Relaxed structures: GaAl6PAs6

In GaAl6PAs6, every P atom was replaced by N or Sb. Each began in the structure of GaAl6PAs6, and the atoms and the lattice relaxed within its symmetry.

GaAl6PAs6 (Cm), relaxed in PBEsol (VASP):
{"group": "Cm", "cell": {"a": 13.246, "b": 3.996, "c": 11.976, "beta": 95.74}, "sites": [["Al", "2a", 0.0768, 0.5, 0.2847], ["Al", "2a", 0.1426, 0, 0.5712], ["Al", "2a", 0.2137, 0.5, 0.8594], ["Al", "2a", 0.2848, 0, 0.1493], ["Al", "2a", 0.3558, 0.5, 0.4231], ["Al", "2a", 0.4986, 0.5, 0.0002], ["As", "2a", 0.0367, 0, 0.3909], ["As", "2a", 0.1073, 0.5, 0.6795], ["As", "2a", 0.1788, 0, 0.9684], ["As", "2a", 0.3212, 0, 0.5323], ["As", "2a", 0.392, 0.5, 0.8202], ["As", "2a", 0.4635, 0, 0.1089], ["Ga", "2a", 0.4278, 0, 0.7122], ["P", "2a", 0.2506, 0.5, 0.2498]]}

GaAl6PAs6 (Cm), relaxed in AM05 (SIESTA):
{"group": "Cm", "cell": {"a": 13.32, "b": 4.018, "c": 12.042, "beta": 95.74}, "sites": [["Al", "2a", 0.0767, 0.5, 0.2848], ["Al", "2a", 0.1427, 0, 0.571], ["Al", "2a", 0.2136, 0.5, 0.8595], ["Al", "2a", 0.2847, 0, 0.1492], ["Al", "2a", 0.3558, 0.5, 0.4228], ["Al", "2a", 0.4986, 0.5, 0.0006], ["As", "2a", 0.0367, 0, 0.3909], ["As", "2a", 0.1077, 0.5, 0.6793], ["As", "2a", 0.1787, 0, 0.9683], ["As", "2a", 0.3211, 0, 0.5318], ["As", "2a", 0.3919, 0.5, 0.8209], ["As", "2a", 0.4634, 0, 0.1091], ["Ga", "2a", 0.4278, 0, 0.7122], ["P", "2a", 0.2505, 0.5, 0.2497]]}

GaAl6NAs6 (Cm), relaxed in PBEsol (VASP):
{"group": "Cm", "cell": {"a": 12.864, "b": 3.903, "c": 11.48, "beta": 94.57}, "sites": [["Al", "2a", 0.1074, 0.5, 0.2782], ["Al", "2a", 0.145, 0, 0.5666], ["Al", "2a", 0.2099, 0.5, 0.8738], ["Al", "2a", 0.2767, 0, 0.1828], ["Al", "2a", 0.3488, 0.5, 0.3871], ["Al", "2a", 0.4864, 0.5, 0.0057], ["As", "2a", 0.044, 0, 0.3788], ["As", "2a", 0.1108, 0.5, 0.6835], ["As", "2a", 0.1749, 0, 0.9916], ["As", "2a", 0.3238, 0, 0.51], ["As", "2a", 0.387, 0.5, 0.8154], ["As", "2a", 0.4576, 0, 0.1246], ["Ga", "2a", 0.4253, 0, 0.7009], ["N", "2a", 0.2526, 0.5, 0.251]]}

GaAl6NAs6 (Cm), relaxed in AM05 (SIESTA):
{"group": "Cm", "cell": {"a": 12.923, "b": 3.925, "c": 11.551, "beta": 94.68}, "sites": [["Al", "2a", 0.1066, 0.5, 0.2789], ["Al", "2a", 0.1446, 0, 0.5664], ["Al", "2a", 0.21, 0.5, 0.8733], ["Al", "2a", 0.2771, 0, 0.1819], ["Al", "2a", 0.3485, 0.5, 0.388], ["Al", "2a", 0.4871, 0.5, 0.0061], ["As", "2a", 0.0436, 0, 0.379], ["As", "2a", 0.111, 0.5, 0.683], ["As", "2a", 0.1753, 0, 0.9907], ["As", "2a", 0.3231, 0, 0.5101], ["As", "2a", 0.3873, 0.5, 0.8164], ["As", "2a", 0.4582, 0, 0.1242], ["Ga", "2a", 0.4253, 0, 0.7013], ["N", "2a", 0.2524, 0.5, 0.2507]]}

GaAl6SbAs6 (Cm), relaxed in PBEsol (VASP):
{"group": "Cm", "cell": {"a": 13.473, "b": 4.066, "c": 12.191, "beta": 95.72}, "sites": [["Al", "2a", 0.0035, 0, 0.9989], ["Al", "2a", 0.0599, 0.5, 0.2877], ["Al", "2a", 0.1424, 0, 0.5724], ["Al", "2a", 0.2149, 0.5, 0.8514], ["Al", "2a", 0.2883, 0, 0.1283], ["Al", "2a", 0.3605, 0.5, 0.4422], ["As", "2a", 0.0336, 0, 0.3967], ["As", "2a", 0.106, 0.5, 0.6764], ["As", "2a", 0.1786, 0, 0.9551], ["As", "2a", 0.3217, 0, 0.5444], ["As", "2a", 0.3945, 0.5, 0.8236], ["As", "2a", 0.4667, 0, 0.1029], ["Ga", "2a", 0.4301, 0, 0.7189], ["Sb", "2a", 0.2493, 0.5, 0.2512]]}

GaAl6SbAs6 (Cm), relaxed in AM05 (SIESTA):
{"group": "Cm", "cell": {"a": 13.549, "b": 4.088, "c": 12.257, "beta": 95.73}, "sites": [["Al", "2a", 0.0033, 0, 0.999], ["Al", "2a", 0.0605, 0.5, 0.2877], ["Al", "2a", 0.1426, 0, 0.5724], ["Al", "2a", 0.2148, 0.5, 0.852], ["Al", "2a", 0.2882, 0, 0.129], ["Al", "2a", 0.3604, 0.5, 0.4412], ["As", "2a", 0.0337, 0, 0.3966], ["As", "2a", 0.1065, 0.5, 0.6766], ["As", "2a", 0.1785, 0, 0.9557], ["As", "2a", 0.3216, 0, 0.5434], ["As", "2a", 0.3942, 0.5, 0.8238], ["As", "2a", 0.4664, 0, 0.1031], ["Ga", "2a", 0.43, 0, 0.7186], ["Sb", "2a", 0.2492, 0.5, 0.2509]]}
